Relaxed structures: MoN

The amount of Zn in MoN was varied, by putting it in place of one Mo atom in cells of 54, 36 and 16 atoms. In each cell the atoms and the lattice relaxed.

MoN (P-6m2), relaxed in MS0 (VASP):
{"group": "P-6m2", "cell": {"a": 2.859, "c": 2.844}, "sites": [["Mo", "1e", "2/3", "1/3", 0], ["N", "1b", 0, 0, 0.5]]}

Zn substituting for Mo in MoN (P-6m2), 3.7% Zn, relaxed in r2SCAN (our DFT code):
{"group": "P-6m2", "cell": {"a": 8.582, "c": 8.524}, "sites": [["Mo", "1c", "1/3", "2/3", 0], ["Mo", "1e", "2/3", "1/3", 0], ["Mo", "2g", 0, 0, 0.3322], ["Mo", "2h", "1/3", "2/3", 0.3326], ["Mo", "2i", "2/3", "1/3", 0.3338], ["Mo", "6l", 0.0005, 0.3366, 0], ["Mo", "12o", 0.3337, 0.0004, 0.3338], ["N", "3k", 0.2225, 0.4451, 0.5], ["N", "3k", 0.2237, 0.1118, 0.5], ["N", "3k", 0.5555, 0.111, 0.5], ["N", "6n", 0.222, 0.4441, 0.165], ["N", "6n", 0.2249, 0.1125, 0.1746], ["N", "6n", 0.5563, 0.1126, 0.17], ["Zn", "1a", 0, 0, 0]]}

Zn substituting for Mo in MoN (P-6m2), 3.7% Zn, relaxed in PBEsol (our DFT code):
{"group": "P-6m2", "cell": {"a": 8.532, "c": 8.475}, "sites": [["Mo", "1c", "1/3", "2/3", 0], ["Mo", "1e", "2/3", "1/3", 0], ["Mo", "2g", 0, 0, 0.3323], ["Mo", "2h", "1/3", "2/3", 0.3325], ["Mo", "2i", "2/3", "1/3", 0.3337], ["Mo", "6l", 0.0002, 0.3361, 0], ["Mo", "12o", 0.3338, 0.0003, 0.3338], ["N", "3k", 0.2226, 0.4453, 0.5], ["N", "3k", 0.2237, 0.1119, 0.5], ["N", "3k", 0.5555, 0.1109, 0.5], ["N", "6n", 0.222, 0.4439, 0.165], ["N", "6n", 0.2253, 0.1127, 0.1746], ["N", "6n", 0.5562, 0.1125, 0.1697], ["Zn", "1a", 0, 0, 0]]}

Zn substituting for Mo in MoN (P-6m2), 3.7% Zn, relaxed in r2SCAN+D3(BJ) (our DFT code):
{"group": "P-6m2", "cell": {"a": 8.551, "c": 8.501}, "sites": [["Mo", "1a", 0, 0, 0], ["Mo", "1e", "2/3", "1/3", 0], ["Mo", "2g", 0, 0, 0.3338], ["Mo", "2h", "1/3", "2/3", 0.332], ["Mo", "2i", "2/3", "1/3", 0.3325], ["Mo", "6l", 0.3337, 0.003, 0], ["Mo", "12o", 0, 0.3331, 0.3337], ["N", "3k", 0.2215, 0.4431, 0.5], ["N", "3k", 0.2224, 0.1112, 0.5], ["N", "3k", 0.5559, 0.1118, 0.5], ["N", "6n", 0.2208, 0.1104, 0.17], ["N", "6n", 0.221, 0.4419, 0.174], ["N", "6n", 0.5553, 0.1107, 0.165], ["Zn", "1c", "1/3", "2/3", 0]]}

Zn substituting for Mo in MoN (P-6m2), 3.7% Zn, relaxed in HSE06 (our DFT code):
{"group": "P-6m2", "cell": {"a": 8.52, "c": 8.461}, "sites": [["Mo", "1a", 0, 0, 0], ["Mo", "1e", "2/3", "1/3", 0], ["Mo", "2g", 0, 0, 0.3341], ["Mo", "2h", "1/3", "2/3", 0.3321], ["Mo", "2i", "2/3", "1/3", 0.3323], ["Mo", "6l", 0.3336, 0.0039, 0], ["Mo", "12o", 0.333, 0.0001, 0.3339], ["N", "3k", 0.2215, 0.443, 0.5], ["N", "3k", 0.2224, 0.1112, 0.5], ["N", "3k", 0.5559, 0.1117, 0.5], ["N", "6n", 0.2206, 0.1103, 0.1707], ["N", "6n", 0.2206, 0.4413, 0.1749], ["N", "6n", 0.5554, 0.1108, 0.1649], ["Zn", "1c", "1/3", "2/3", 0]]}

Zn substituting for Mo in MoN (P-6m2), 5.56% Zn, relaxed in r2SCAN (our DFT code):
{"group": "R3m", "cell": {"a": 8.585, "c": 17.035}, "sites": [["Mo", "3a", 0, 0, 0.1677], ["Mo", "3a", 0, 0, 0.3338], ["Mo", "3a", 0, 0, 0.5004], ["Mo", "3a", 0, 0, 0.8312], ["Mo", "3a", 0, 0, 0.9993], ["Mo", "18c", 0.0003, 0.3342, 0.5001], ["Mo", "18c", 0.0033, 0.3335, 0.0002], ["N", "9b", 0.1082, 0.5541, 0.4196], ["N", "9b", 0.109, 0.5545, 0.2452], ["N", "9b", 0.1101, 0.5551, 0.918], ["N", "9b", 0.1102, 0.5551, 0.0812], ["N", "9b", 0.1103, 0.2206, 0.9164], ["N", "9b", 0.1103, 0.2207, 0.0863], ["Zn", "3a", 0, 0, 0.6656]]}

Zn substituting for Mo in MoN (P-6m2), 5.56% Zn, relaxed in PBEsol (our DFT code):
{"group": "R3m", "cell": {"a": 8.534, "c": 16.941}, "sites": [["Mo", "3a", 0, 0, 0.1677], ["Mo", "3a", 0, 0, 0.3339], ["Mo", "3a", 0, 0, 0.5004], ["Mo", "3a", 0, 0, 0.8313], ["Mo", "3a", 0, 0, 0.9993], ["Mo", "18c", 0.0001, 0.3341, 0.5001], ["Mo", "18c", 0.0002, 0.3363, 0.6668], ["N", "9b", 0.1077, 0.5539, 0.4196], ["N", "9b", 0.1087, 0.5543, 0.2454], ["N", "9b", 0.11, 0.555, 0.0815], ["N", "9b", 0.1101, 0.5551, 0.918], ["N", "9b", 0.1103, 0.2207, 0.086], ["N", "9b", 0.1104, 0.2208, 0.9162], ["Zn", "3a", 0, 0, 0.6657]]}

Zn substituting for Mo in MoN (P-6m2), 5.56% Zn, relaxed in r2SCAN+D3(BJ) (our DFT code):
{"group": "R3m", "cell": {"a": 8.553, "c": 16.988}, "sites": [["Mo", "3a", 0, 0, 0.1645], ["Mo", "3a", 0, 0, 0.3326], ["Mo", "3a", 0, 0, 0.501], ["Mo", "3a", 0, 0, 0.6672], ["Mo", "3a", 0, 0, 0.8338], ["Mo", "18c", 0, 0.3364, 0.0003], ["Mo", "18c", 0.0003, 0.3341, 0.8335], ["N", "9b", 0.1084, 0.5542, 0.7527], ["N", "9b", 0.1092, 0.5546, 0.5788], ["N", "9b", 0.11, 0.555, 0.2513], ["N", "9b", 0.1102, 0.5551, 0.4146], ["N", "9b", 0.1103, 0.2206, 0.2495], ["N", "9b", 0.1104, 0.2207, 0.4195], ["Zn", "3a", 0, 0, 0.9989]]}

Zn substituting for Mo in MoN (P-6m2), 12.5% Zn, relaxed in r2SCAN (our DFT code):
{"group": "P-6m2", "cell": {"a": 5.738, "c": 5.644}, "sites": [["Mo", "1d", "1/3", "2/3", 0.5], ["Mo", "3j", 0.3361, 0.168, 0], ["Mo", "3k", 0.3293, 0.1647, 0.5], ["N", "2i", "2/3", "1/3", 0.2455], ["N", "6n", 0.1645, 0.329, 0.26], ["Zn", "1c", "1/3", "2/3", 0]]}

Zn substituting for Mo in MoN (P-6m2), 12.5% Zn, relaxed in PBEsol (our DFT code):
{"group": "P-6m2", "cell": {"a": 5.704, "c": 5.612}, "sites": [["Mo", "1d", "1/3", "2/3", 0.5], ["Mo", "3j", 0.3353, 0.1677, 0], ["Mo", "3k", 0.3298, 0.1649, 0.5], ["N", "2i", "2/3", "1/3", 0.2459], ["N", "6n", 0.1645, 0.329, 0.2593], ["Zn", "1c", "1/3", "2/3", 0]]}

Zn substituting for Mo in MoN (P-6m2), 12.5% Zn, relaxed in MS0 (VASP):
{"group": "P-6m2", "cell": {"a": 5.736, "c": 5.649}, "sites": [["Mo", "1d", "1/3", "2/3", 0.5], ["Mo", "3j", 0.336, 0.168, 0], ["Mo", "3k", 0.3292, 0.1646, 0.5], ["N", "2i", "2/3", "1/3", 0.2457], ["N", "6n", 0.1644, 0.3288, 0.26], ["Zn", "1c", "1/3", "2/3", 0]]}

Zn substituting for Mo in MoN (P-6m2), 12.5% Zn, relaxed in r2SCAN+D3(BJ) (our DFT code):
{"group": "P-6m2", "cell": {"a": 5.717, "c": 5.627}, "sites": [["Mo", "1d", "1/3", "2/3", 0.5], ["Mo", "3j", 0.3358, 0.1679, 0], ["Mo", "3k", 0.3295, 0.1648, 0.5], ["N", "2i", "2/3", "1/3", 0.2458], ["N", "6n", 0.1647, 0.3294, 0.2594], ["Zn", "1c", "1/3", "2/3", 0]]}

Zn substituting for Mo in MoN (P-6m2), 12.5% Zn, relaxed in HSE06 (our DFT code):
{"group": "P-6m2", "cell": {"a": 5.706, "c": 5.597}, "sites": [["Mo", "1d", "1/3", "2/3", 0.5], ["Mo", "3j", 0.3358, 0.1679, 0], ["Mo", "3k", 0.3287, 0.1643, 0.5], ["N", "2i", "2/3", "1/3", 0.2442], ["N", "6n", 0.1641, 0.3282, 0.261], ["Zn", "1c", "1/3", "2/3", 0]]}
